Relaxed structures: In2Al3P2Sb3

Hydrostatic pressure was applied to In2Al3P2Sb3. The atoms and the lattice relaxed at each pressure.

In2Al3P2Sb3 (R3m), relaxed in mBEEF (VASP):
{"group": "R3m", "cell": {"a": 4.274, "c": 52.583}, "sites": [["Al", "3a", 0, 0, 0.4034], ["Al", "3a", 0, 0, 0.5937], ["Al", "3a", 0, 0, 0.8053], ["In", "3a", 0, 0, 0.1991], ["In", "3a", 0, 0, 0.9993], ["P", "3a", 0, 0, 0.2482], ["P", "3a", 0, 0, 0.8502], ["Sb", "3a", 0, 0, 0.0526], ["Sb", "3a", 0, 0, 0.4541], ["Sb", "3a", 0, 0, 0.6441]]}

In2Al3P2Sb3 (R3m), relaxed in r2SCAN+SOC (our DFT code):
{"group": "R3m", "cell": {"a": 4.279, "c": 52.626}, "sites": [["Al", "3a", 0, 0, 0.1945], ["Al", "3a", 0, 0, 0.4067], ["Al", "3a", 0, 0, 0.5964], ["In", "3a", 0, 0, 0.0007], ["In", "3a", 0, 0, 0.8009], ["P", "3a", 0, 0, 0.1496], ["P", "3a", 0, 0, 0.7519], ["Sb", "3a", 0, 0, 0.3563], ["Sb", "3a", 0, 0, 0.5457], ["Sb", "3a", 0, 0, 0.9473]]}

In2Al3P2Sb3 (R3m), relaxed in CAM-B3LYP (our DFT code):
{"group": "R3m", "cell": {"a": 4.271, "c": 52.553}, "sites": [["Al", "3a", 0, 0, 0.4034], ["Al", "3a", 0, 0, 0.5939], ["Al", "3a", 0, 0, 0.8052], ["In", "3a", 0, 0, 0.1991], ["In", "3a", 0, 0, 0.9993], ["P", "3a", 0, 0, 0.248], ["P", "3a", 0, 0, 0.8502], ["Sb", "3a", 0, 0, 0.0526], ["Sb", "3a", 0, 0, 0.4541], ["Sb", "3a", 0, 0, 0.6442]]}

In2Al3P2Sb3 (R3m), relaxed in HSE06 (our DFT code):
{"group": "R3m", "cell": {"a": 4.275, "c": 52.579}, "sites": [["Al", "3a", 0, 0, 0.1946], ["Al", "3a", 0, 0, 0.4065], ["Al", "3a", 0, 0, 0.5964], ["In", "3a", 0, 0, 0.0007], ["In", "3a", 0, 0, 0.8009], ["P", "3a", 0, 0, 0.1496], ["P", "3a", 0, 0, 0.7519], ["Sb", "3a", 0, 0, 0.3562], ["Sb", "3a", 0, 0, 0.5458], ["Sb", "3a", 0, 0, 0.9474]]}

In2Al3P2Sb3 (R3m), at 0.5 GPa, relaxed in r2SCAN (our DFT code):
{"group": "R3m", "cell": {"a": 4.268, "c": 52.491}, "sites": [["Al", "3a", 0, 0, 0.1945], ["Al", "3a", 0, 0, 0.4066], ["Al", "3a", 0, 0, 0.5964], ["In", "3a", 0, 0, 0.0007], ["In", "3a", 0, 0, 0.8009], ["P", "3a", 0, 0, 0.1496], ["P", "3a", 0, 0, 0.7519], ["Sb", "3a", 0, 0, 0.3563], ["Sb", "3a", 0, 0, 0.5458], ["Sb", "3a", 0, 0, 0.9474]]}

In2Al3P2Sb3 (R3m), at 0.5 GPa, relaxed in PBEsol (our DFT code):
{"group": "R3m", "cell": {"a": 4.251, "c": 52.283}, "sites": [["Al", "3a", 0, 0, 0.1943], ["Al", "3a", 0, 0, 0.4072], ["Al", "3a", 0, 0, 0.5963], ["In", "3a", 0, 0, 0.0006], ["In", "3a", 0, 0, 0.8008], ["P", "3a", 0, 0, 0.1494], ["P", "3a", 0, 0, 0.7518], ["Sb", "3a", 0, 0, 0.3565], ["Sb", "3a", 0, 0, 0.5456], ["Sb", "3a", 0, 0, 0.9474]]}

In2Al3P2Sb3 (R3m), at 0.5 GPa, relaxed in mBEEF (VASP):
{"group": "R3m", "cell": {"a": 4.262, "c": 52.448}, "sites": [["Al", "3a", 0, 0, 0.4034], ["Al", "3a", 0, 0, 0.5936], ["Al", "3a", 0, 0, 0.8054], ["In", "3a", 0, 0, 0.1991], ["In", "3a", 0, 0, 0.9993], ["P", "3a", 0, 0, 0.2482], ["P", "3a", 0, 0, 0.8502], ["Sb", "3a", 0, 0, 0.0525], ["Sb", "3a", 0, 0, 0.4541], ["Sb", "3a", 0, 0, 0.6441]]}

In2Al3P2Sb3 (R3m), at 0.5 GPa, relaxed in r2SCAN+SOC (our DFT code):
{"group": "R3m", "cell": {"a": 4.267, "c": 52.489}, "sites": [["Al", "3a", 0, 0, 0.4036], ["Al", "3a", 0, 0, 0.5933], ["Al", "3a", 0, 0, 0.8055], ["In", "3a", 0, 0, 0.1991], ["In", "3a", 0, 0, 0.9993], ["P", "3a", 0, 0, 0.2481], ["P", "3a", 0, 0, 0.8504], ["Sb", "3a", 0, 0, 0.0527], ["Sb", "3a", 0, 0, 0.4543], ["Sb", "3a", 0, 0, 0.6437]]}

In2Al3P2Sb3 (R3m), at 0.5 GPa, relaxed in CAM-B3LYP (our DFT code):
{"group": "R3m", "cell": {"a": 4.26, "c": 52.426}, "sites": [["Al", "3a", 0, 0, 0.1948], ["Al", "3a", 0, 0, 0.4062], ["Al", "3a", 0, 0, 0.5966], ["In", "3a", 0, 0, 0.0007], ["In", "3a", 0, 0, 0.8009], ["P", "3a", 0, 0, 0.1498], ["P", "3a", 0, 0, 0.752], ["Sb", "3a", 0, 0, 0.3558], ["Sb", "3a", 0, 0, 0.5459], ["Sb", "3a", 0, 0, 0.9475]]}

In2Al3P2Sb3 (R3m), at 0.5 GPa, relaxed in HSE06 (our DFT code):
{"group": "R3m", "cell": {"a": 4.262, "c": 52.446}, "sites": [["Al", "3a", 0, 0, 0.1945], ["Al", "3a", 0, 0, 0.4066], ["Al", "3a", 0, 0, 0.5964], ["In", "3a", 0, 0, 0.0007], ["In", "3a", 0, 0, 0.8009], ["P", "3a", 0, 0, 0.1496], ["P", "3a", 0, 0, 0.7519], ["Sb", "3a", 0, 0, 0.3562], ["Sb", "3a", 0, 0, 0.5458], ["Sb", "3a", 0, 0, 0.9474]]}

In2Al3P2Sb3 (R3m), at 1 GPa, relaxed in r2SCAN (our DFT code):
{"group": "R3m", "cell": {"a": 4.256, "c": 52.362}, "sites": [["Al", "3a", 0, 0, 0.1945], ["Al", "3a", 0, 0, 0.4067], ["Al", "3a", 0, 0, 0.5964], ["In", "3a", 0, 0, 0.0007], ["In", "3a", 0, 0, 0.8009], ["P", "3a", 0, 0, 0.1496], ["P", "3a", 0, 0, 0.7518], ["Sb", "3a", 0, 0, 0.3563], ["Sb", "3a", 0, 0, 0.5458], ["Sb", "3a", 0, 0, 0.9474]]}

In2Al3P2Sb3 (R3m), at 1 GPa, relaxed in PBEsol (our DFT code):
{"group": "R3m", "cell": {"a": 4.239, "c": 52.147}, "sites": [["Al", "3a", 0, 0, 0.1943], ["Al", "3a", 0, 0, 0.4072], ["Al", "3a", 0, 0, 0.5963], ["In", "3a", 0, 0, 0.0006], ["In", "3a", 0, 0, 0.8008], ["P", "3a", 0, 0, 0.1493], ["P", "3a", 0, 0, 0.7517], ["Sb", "3a", 0, 0, 0.3566], ["Sb", "3a", 0, 0, 0.5457], ["Sb", "3a", 0, 0, 0.9474]]}

In2Al3P2Sb3 (R3m), at 1 GPa, relaxed in mBEEF (VASP):
{"group": "R3m", "cell": {"a": 4.25, "c": 52.318}, "sites": [["Al", "3a", 0, 0, 0.1946], ["Al", "3a", 0, 0, 0.4064], ["Al", "3a", 0, 0, 0.5966], ["In", "3a", 0, 0, 0.0007], ["In", "3a", 0, 0, 0.8009], ["P", "3a", 0, 0, 0.1498], ["P", "3a", 0, 0, 0.7518], ["Sb", "3a", 0, 0, 0.356], ["Sb", "3a", 0, 0, 0.5459], ["Sb", "3a", 0, 0, 0.9475]]}

In2Al3P2Sb3 (R3m), at 1 GPa, relaxed in r2SCAN+SOC (our DFT code):
{"group": "R3m", "cell": {"a": 4.255, "c": 52.358}, "sites": [["Al", "3a", 0, 0, 0.1945], ["Al", "3a", 0, 0, 0.4067], ["Al", "3a", 0, 0, 0.5964], ["In", "3a", 0, 0, 0.0006], ["In", "3a", 0, 0, 0.8009], ["P", "3a", 0, 0, 0.1496], ["P", "3a", 0, 0, 0.7519], ["Sb", "3a", 0, 0, 0.3563], ["Sb", "3a", 0, 0, 0.5458], ["Sb", "3a", 0, 0, 0.9474]]}

In2Al3P2Sb3 (R3m), at 1 GPa, relaxed in CAM-B3LYP (our DFT code):
{"group": "R3m", "cell": {"a": 4.248, "c": 52.303}, "sites": [["Al", "3a", 0, 0, 0.1948], ["Al", "3a", 0, 0, 0.4062], ["Al", "3a", 0, 0, 0.5965], ["In", "3a", 0, 0, 0.0007], ["In", "3a", 0, 0, 0.8009], ["P", "3a", 0, 0, 0.1498], ["P", "3a", 0, 0, 0.7519], ["Sb", "3a", 0, 0, 0.3559], ["Sb", "3a", 0, 0, 0.5459], ["Sb", "3a", 0, 0, 0.9475]]}

In2Al3P2Sb3 (R3m), at 1 GPa, relaxed in HSE06 (our DFT code):
{"group": "R3m", "cell": {"a": 4.251, "c": 52.318}, "sites": [["Al", "3a", 0, 0, 0.1945], ["Al", "3a", 0, 0, 0.4066], ["Al", "3a", 0, 0, 0.5964], ["In", "3a", 0, 0, 0.0007], ["In", "3a", 0, 0, 0.8009], ["P", "3a", 0, 0, 0.1496], ["P", "3a", 0, 0, 0.7519], ["Sb", "3a", 0, 0, 0.3563], ["Sb", "3a", 0, 0, 0.5458], ["Sb", "3a", 0, 0, 0.9474]]}

In2Al3P2Sb3 (R3m), at 2 GPa, relaxed in r2SCAN (our DFT code):
{"group": "R3m", "cell": {"a": 4.233, "c": 52.117}, "sites": [["Al", "3a", 0, 0, 0.4036], ["Al", "3a", 0, 0, 0.5933], ["Al", "3a", 0, 0, 0.8055], ["In", "3a", 0, 0, 0.1992], ["In", "3a", 0, 0, 0.9994], ["P", "3a", 0, 0, 0.2482], ["P", "3a", 0, 0, 0.8504], ["Sb", "3a", 0, 0, 0.0526], ["Sb", "3a", 0, 0, 0.4542], ["Sb", "3a", 0, 0, 0.6436]]}

In2Al3P2Sb3 (R3m), at 2 GPa, relaxed in PBEsol (our DFT code):
{"group": "R3m", "cell": {"a": 4.216, "c": 51.891}, "sites": [["Al", "3a", 0, 0, 0.1943], ["Al", "3a", 0, 0, 0.4073], ["Al", "3a", 0, 0, 0.5963], ["In", "3a", 0, 0, 0.0006], ["In", "3a", 0, 0, 0.8007], ["P", "3a", 0, 0, 0.1493], ["P", "3a", 0, 0, 0.7517], ["Sb", "3a", 0, 0, 0.3567], ["Sb", "3a", 0, 0, 0.5457], ["Sb", "3a", 0, 0, 0.9475]]}

In2Al3P2Sb3 (R3m), at 2 GPa, relaxed in mBEEF (VASP):
{"group": "R3m", "cell": {"a": 4.228, "c": 52.072}, "sites": [["Al", "3a", 0, 0, 0.1946], ["Al", "3a", 0, 0, 0.4065], ["Al", "3a", 0, 0, 0.5966], ["In", "3a", 0, 0, 0.0007], ["In", "3a", 0, 0, 0.8008], ["P", "3a", 0, 0, 0.1497], ["P", "3a", 0, 0, 0.7517], ["Sb", "3a", 0, 0, 0.3561], ["Sb", "3a", 0, 0, 0.5459], ["Sb", "3a", 0, 0, 0.9475]]}

In2Al3P2Sb3 (R3m), at 2 GPa, relaxed in r2SCAN+SOC (our DFT code):
{"group": "R3m", "cell": {"a": 4.232, "c": 52.112}, "sites": [["Al", "3a", 0, 0, 0.1945], ["Al", "3a", 0, 0, 0.4068], ["Al", "3a", 0, 0, 0.5964], ["In", "3a", 0, 0, 0.0006], ["In", "3a", 0, 0, 0.8008], ["P", "3a", 0, 0, 0.1495], ["P", "3a", 0, 0, 0.7518], ["Sb", "3a", 0, 0, 0.3564], ["Sb", "3a", 0, 0, 0.5458], ["Sb", "3a", 0, 0, 0.9474]]}

In2Al3P2Sb3 (R3m), at 2 GPa, relaxed in CAM-B3LYP (our DFT code):
{"group": "R3m", "cell": {"a": 4.227, "c": 52.071}, "sites": [["Al", "3a", 0, 0, 0.4035], ["Al", "3a", 0, 0, 0.5937], ["Al", "3a", 0, 0, 0.8052], ["In", "3a", 0, 0, 0.1992], ["In", "3a", 0, 0, 0.9994], ["P", "3a", 0, 0, 0.2481], ["P", "3a", 0, 0, 0.8503], ["Sb", "3a", 0, 0, 0.0525], ["Sb", "3a", 0, 0, 0.4541], ["Sb", "3a", 0, 0, 0.6441]]}

In2Al3P2Sb3 (R3m), at 2 GPa, relaxed in HSE06 (our DFT code):
{"group": "R3m", "cell": {"a": 4.228, "c": 52.076}, "sites": [["Al", "3a", 0, 0, 0.1945], ["Al", "3a", 0, 0, 0.4067], ["Al", "3a", 0, 0, 0.5964], ["In", "3a", 0, 0, 0.0006], ["In", "3a", 0, 0, 0.8008], ["P", "3a", 0, 0, 0.1495], ["P", "3a", 0, 0, 0.7518], ["Sb", "3a", 0, 0, 0.3564], ["Sb", "3a", 0, 0, 0.5458], ["Sb", "3a", 0, 0, 0.9474]]}
